Mn2RuC6P6 (P-31m)

Mn2RuC6P6 was derived from Mn2RuC6N6 (P-31m) by replacing N by P.

The geometry is from PBEsol (VASP, 520 eV cutoff) under symmetry constraints. Values from the machine-learned potential MACE-MPA-0 follow a separate relaxation.

Computing times, on virtual CPUs of a shared AMD EPYC server
Method | k-points | One run
PBEsol (VASP) | 6×6×4 | 3.9 min on 8 CPUs
HSE06 (VASP) | 3×3×2 | 13 min on 16 CPUs
HSE12s (VASP) | 3×3×2 | 9 min on 16 CPUs
MACE-MPA-0 | n/a | under 1 s on 1 CPU
One run is the wall time to compute the 15-atom cell from scratch, at fixed geometry with those k-points, plus any analysis of its bands, orbitals and charges, which differs between methods.

The formation energy's elemental references include diamond-cubic C, antiferromagnetic fcc Mn and orthorhombic P. The density of states is a broadened average over interpolated bands, and can be 20% or more from the value at the Fermi level itself. Bulk Mn2RuC6P6 was computed with one antiparallel order, which can lower its symmetry. At its relaxed geometry under PBEsol, the parallel order ends about 85 meV per magnetic atom higher, and no other order was tried.

data_Mn2RuC6P6
_symmetry_space_group_name_H-M 'P-31m'
_symmetry_Int_Tables_number 162
_cell_length_a 6.723
_cell_length_b 6.723
_cell_length_c 7.263
_cell_angle_alpha 90
_cell_angle_beta 90
_cell_angle_gamma 120
loop_
_atom_site_label
_atom_site_fract_x
_atom_site_fract_y
_atom_site_fract_z
C1 0 0.2262 0.3275
P1 0 0.4053 0.179
Mn1 0.3333 0.6667 0
Ru1 0 0 0.5

At 0 K, MACE-MPA-0 finds it unstable, with imaginary vibration at the zone centre (down to 78i cm⁻¹). In PBEsol it is unstable against its elements.

Property | PBEsol | MACE-MPA-0
Formation energy (eV/atom) | 1.146 | 1.047
Volume per atom (Å³) | 18.96 | 17.78
Density of states within 0.4 eV of E_F (states/eV per atom) | 0.44 | n/a

It has no band gap in PBEsol, and the states at the Fermi level are mainly Mn d and C p. r2SCAN in the program VASP has no result, as it relaxes the crystal to another structure. PBEsol+DMFT in the program w2dynamics has no result, as it moved more charge than its fixed density allows.